Relaxed structures: GaAl5P6

One point defect at a time was put into GaAl5P6: Al vacancy (site 2 of 3); P vacancy (site 2 of 4); Ga vacancy. The perfect cell has 48 atoms. Its lattice was held, and the atoms relaxed.

GaAl5P6 (R3), relaxed in HSE06:
{"group": "R3", "cell": {"a": 6.692, "c": 19.041}, "sites": [["Al", "3a", 0, 0, 0.5], ["Al", "3a", 0, 0, 0.8333], ["Al", "9b", 0.0001, 0.3336, 0], ["Ga", "3a", 0, 0, 0.1663], ["P", "3a", 0, 0, 0.0414], ["P", "3a", 0, 0, 0.3751], ["P", "3a", 0, 0, 0.7085], ["P", "9b", 0, 0.3333, 0.2085]]}

GaAl5P6 (R3), relaxed in PBEsol:
{"group": "R3", "cell": {"a": 6.68, "c": 19.014}, "sites": [["Al", "3a", 0, 0, 0.5001], ["Al", "3a", 0, 0, 0.8332], ["Al", "9b", 0.0001, 0.333, 0.3333], ["Ga", "3a", 0, 0, 0.1662], ["P", "3a", 0, 0, 0.0416], ["P", "3a", 0, 0, 0.3752], ["P", "3a", 0, 0, 0.7084], ["P", "9b", 0.001, 0.3342, 0.8751]]}

A neutral Al vacancy (site 2 of 3) in GaAl5P6 (R3), 48-atom cell, spin-polarized, relaxed in HSE06:
{"group": "R3", "cell": {"a": 13.384, "c": 19.041}, "sites": [["Al", "3a", 0, 0, 0.5004], ["Al", "9b", 0, 0.8342, 0.9992], ["Al", "9b", 0.0002, 0.501, 0.8334], ["Al", "9b", 0.0002, 0.8335, 0.6684], ["Al", "9b", 0.0003, 0.3336, 0.9999], ["Al", "9b", 0.0014, 0.4995, 0.499], ["Al", "9b", 0.167, 0.1663, 0.3334], ["Ga", "3a", 0, 0, 0.1663], ["Ga", "9b", 0.1663, 0.3344, 0.4995], ["P", "3a", 0, 0, 0.0417], ["P", "3a", 0, 0, 0.3753], ["P", "3a", 0, 0, 0.7095], ["P", "9b", 0.0001, 0.3343, 0.875], ["P", "9b", 0.0005, 0.5004, 0.7084], ["P", "9b", 0.0006, 0.8334, 0.5426], ["P", "9b", 0.0008, 0.5004, 0.0415], ["P", "9b", 0.1663, 0.6667, 0.5413], ["P", "9b", 0.1667, 0.6679, 0.8751], ["P", "9b", 0.1668, 0.3342, 0.7078]]}

A neutral Al vacancy (site 2 of 3) in GaAl5P6 (R3), 48-atom cell, spin-polarized, relaxed in PBEsol:
{"group": "R3", "cell": {"a": 13.359, "c": 19.014}, "sites": [["Al", "3a", 0, 0, 0.5005], ["Al", "9b", 0.0002, 0.8352, 0.6689], ["Al", "9b", 0.0003, 0.3335, 0.3335], ["Al", "9b", 0.0005, 0.5009, 0.8333], ["Al", "9b", 0.0048, 0.5026, 0.4996], ["Al", "9b", 0.1653, 0.1651, 0.9969], ["Al", "9b", 0.1665, 0.6671, 0.0002], ["Ga", "3a", 0, 0, 0.166], ["Ga", "9b", 0.1685, 0.8305, 0.5006], ["P", "3a", 0, 0, 0.0421], ["P", "3a", 0, 0, 0.3754], ["P", "3a", 0, 0, 0.714], ["P", "9b", 0.0003, 0.3335, 0.2083], ["P", "9b", 0.0004, 0.5003, 0.0424], ["P", "9b", 0.0013, 0.501, 0.708], ["P", "9b", 0.0014, 0.8331, 0.5428], ["P", "9b", 0.1568, 0.1564, 0.8721], ["P", "9b", 0.167, 0.8324, 0.7078], ["P", "9b", 0.1671, 0.6687, 0.8752]]}

A neutral Al vacancy (site 2 of 3) in GaAl5P6 (R3), 48-atom cell, spin-polarized, relaxed in r2SCAN:
{"group": "R3", "cell": {"a": 13.38, "c": 19.058}, "sites": [["Al", "3a", 0, 0, 0.5002], ["Al", "9b", 0, 0.3332, 0.3332], ["Al", "9b", 0.0002, 0.8334, 0.6683], ["Al", "9b", 0.0002, 0.5009, 0.8332], ["Al", "9b", 0.0017, 0.4998, 0.4991], ["Al", "9b", 0.1659, 0.1658, 0.999], ["Al", "9b", 0.1669, 0.1663, 0.3334], ["Ga", "3a", 0, 0, 0.1661], ["Ga", "9b", 0.1667, 0.3348, 0.4996], ["P", "3a", 0, 0, 0.0418], ["P", "3a", 0, 0, 0.3753], ["P", "3a", 0, 0, 0.7088], ["P", "9b", 0.0005, 0.5003, 0.7083], ["P", "9b", 0.0008, 0.8333, 0.5426], ["P", "9b", 0.0008, 0.5004, 0.0418], ["P", "9b", 0.0009, 0.3335, 0.2084], ["P", "9b", 0.1663, 0.667, 0.5414], ["P", "9b", 0.1668, 0.3342, 0.7079], ["P", "9b", 0.1669, 0.6679, 0.8751]]}

A neutral P vacancy (site 2 of 4) in GaAl5P6 (R3), 48-atom cell, spin-polarized, relaxed in HSE06:
{"group": "R3", "cell": {"a": 13.384, "c": 19.041}, "sites": [["Al", "3a", 0, 0, 0.496], ["Al", "3a", 0, 0, 0.8314], ["Al", "9b", 0, 0.3335, 0.334], ["Al", "9b", 0.0004, 0.8529, 0.6654], ["Al", "9b", 0.0025, 0.5017, 0.5005], ["Al", "9b", 0.003, 0.8312, 0.3329], ["Al", "9b", 0.1654, 0.6702, 0.668], ["Al", "9b", 0.1669, 0.3342, 0.1671], ["Ga", "3a", 0, 0, 0.167], ["Ga", "9b", 0.1668, 0.3348, 0.4999], ["P", "3a", 0, 0, 0.042], ["P", "3a", 0, 0, 0.3718], ["P", "9b", 0.0005, 0.3334, 0.8757], ["P", "9b", 0.001, 0.8356, 0.5407], ["P", "9b", 0.0102, 0.505, 0.3754], ["P", "9b", 0.1656, 0.6668, 0.8747], ["P", "9b", 0.1662, 0.8326, 0.0423], ["P", "9b", 0.1666, 0.1655, 0.8767], ["P", "9b", 0.1713, 0.8283, 0.3745]]}

A neutral P vacancy (site 2 of 4) in GaAl5P6 (R3), 48-atom cell, spin-polarized, relaxed in PBEsol:
{"group": "R3", "cell": {"a": 13.359, "c": 19.014}, "sites": [["Al", "3a", 0, 0, 0.4959], ["Al", "3a", 0, 0, 0.8285], ["Al", "9b", 0.0001, 0.3335, 0.3342], ["Al", "9b", 0.0003, 0.8552, 0.6665], ["Al", "9b", 0.0025, 0.5017, 0.5004], ["Al", "9b", 0.0033, 0.8311, 0.3328], ["Al", "9b", 0.1656, 0.6706, 0.6676], ["Al", "9b", 0.167, 0.3344, 0.1673], ["Ga", "3a", 0, 0, 0.1668], ["Ga", "9b", 0.1666, 0.3343, 0.5], ["P", "3a", 0, 0, 0.0421], ["P", "3a", 0, 0, 0.3717], ["P", "9b", 0.0002, 0.333, 0.8757], ["P", "9b", 0.0013, 0.8358, 0.5414], ["P", "9b", 0.0107, 0.5055, 0.3753], ["P", "9b", 0.1659, 0.8324, 0.0422], ["P", "9b", 0.166, 0.6668, 0.8746], ["P", "9b", 0.1664, 0.1647, 0.8759], ["P", "9b", 0.1715, 0.8279, 0.375]]}

A neutral P vacancy (site 2 of 4) in GaAl5P6 (R3), 48-atom cell, spin-polarized, relaxed in r2SCAN:
{"group": "R3", "cell": {"a": 13.38, "c": 19.058}, "sites": [["Al", "3a", 0, 0, 0.4961], ["Al", "3a", 0, 0, 0.8312], ["Al", "9b", 0, 0.3336, 0.334], ["Al", "9b", 0.0004, 0.8523, 0.6655], ["Al", "9b", 0.0024, 0.5016, 0.5005], ["Al", "9b", 0.0029, 0.8313, 0.3328], ["Al", "9b", 0.1655, 0.6701, 0.6678], ["Al", "9b", 0.1668, 0.3341, 0.167], ["Ga", "3a", 0, 0, 0.1669], ["Ga", "9b", 0.1668, 0.3346, 0.4998], ["P", "3a", 0, 0, 0.0422], ["P", "3a", 0, 0, 0.372], ["P", "9b", 0.0001, 0.3337, 0.5423], ["P", "9b", 0.0011, 0.8355, 0.5408], ["P", "9b", 0.0097, 0.5048, 0.3755], ["P", "9b", 0.1659, 0.6668, 0.8747], ["P", "9b", 0.1662, 0.8326, 0.0422], ["P", "9b", 0.1669, 0.1655, 0.8766], ["P", "9b", 0.1711, 0.8286, 0.3748]]}

A neutral Ga vacancy in GaAl5P6 (R3), 48-atom cell, spin-polarized, relaxed in HSE06:
{"group": "R3", "cell": {"a": 13.384, "c": 19.041}, "sites": [["Al", "3a", 0, 0, 0.5004], ["Al", "3a", 0, 0, 0.8338], ["Al", "9b", 0.0001, 0.3337, 0.3333], ["Al", "9b", 0.0002, 0.8323, 0.0012], ["Al", "9b", 0.0002, 0.8348, 0.3326], ["Al", "9b", 0.0017, 0.4998, 0.8327], ["Al", "9b", 0.1667, 0.3353, 0.8332], ["Al", "9b", 0.1668, 0.667, 0.3335], ["Ga", "9b", 0.0002, 0.501, 0.1664], ["P", "3a", 0, 0, 0.04], ["P", "3a", 0, 0, 0.3758], ["P", "3a", 0, 0, 0.7087], ["P", "9b", 0.0001, 0.3344, 0.2084], ["P", "9b", 0.0003, 0.8344, 0.2082], ["P", "9b", 0.0004, 0.5003, 0.0414], ["P", "9b", 0.0007, 0.5003, 0.3752], ["P", "9b", 0.001, 0.8333, 0.8756], ["P", "9b", 0.1666, 0.6679, 0.2086], ["P", "9b", 0.167, 0.3345, 0.0414]]}

A neutral Ga vacancy in GaAl5P6 (R3), 48-atom cell, spin-polarized, relaxed in PBEsol:
{"group": "R3", "cell": {"a": 13.359, "c": 19.014}, "sites": [["Al", "3a", 0, 0, 0.5003], ["Al", "3a", 0, 0, 0.8336], ["Al", "9b", 0, 0.8348, 0.0019], ["Al", "9b", 0.0001, 0.8351, 0.3304], ["Al", "9b", 0.0006, 0.3334, 0.6669], ["Al", "9b", 0.0049, 0.5028, 0.8329], ["Al", "9b", 0.1661, 0.6669, 0.3336], ["Al", "9b", 0.169, 0.8304, 0.8343], ["Ga", "9b", 0.0004, 0.5008, 0.1663], ["P", "3a", 0, 0, 0.0462], ["P", "3a", 0, 0, 0.3759], ["P", "3a", 0, 0, 0.7085], ["P", "9b", 0.0002, 0.5003, 0.3759], ["P", "9b", 0.0005, 0.3345, 0.2083], ["P", "9b", 0.0006, 0.8445, 0.2058], ["P", "9b", 0.0008, 0.8326, 0.8758], ["P", "9b", 0.0012, 0.5008, 0.0414], ["P", "9b", 0.1659, 0.6682, 0.2086], ["P", "9b", 0.167, 0.8323, 0.041]]}

A neutral Ga vacancy in GaAl5P6 (R3), 48-atom cell, spin-polarized, relaxed in r2SCAN:
{"group": "R3", "cell": {"a": 13.38, "c": 19.058}, "sites": [["Al", "3a", 0, 0, 0.5002], ["Al", "3a", 0, 0, 0.8336], ["Al", "9b", 0.0001, 0.3337, 0.3333], ["Al", "9b", 0.0001, 0.8324, 0.0012], ["Al", "9b", 0.0002, 0.8346, 0.3325], ["Al", "9b", 0.0019, 0.5, 0.8327], ["Al", "9b", 0.1667, 0.667, 0.3335], ["Al", "9b", 0.1669, 0.3355, 0.8333], ["Ga", "9b", 0.0002, 0.5008, 0.1663], ["P", "3a", 0, 0, 0.0397], ["P", "3a", 0, 0, 0.3758], ["P", "3a", 0, 0, 0.7087], ["P", "9b", 0.0002, 0.3346, 0.2085], ["P", "9b", 0.0003, 0.8342, 0.2083], ["P", "9b", 0.0004, 0.5002, 0.0416], ["P", "9b", 0.0007, 0.833, 0.8755], ["P", "9b", 0.0007, 0.5003, 0.3753], ["P", "9b", 0.1664, 0.6676, 0.2086], ["P", "9b", 0.167, 0.3345, 0.0414]]}
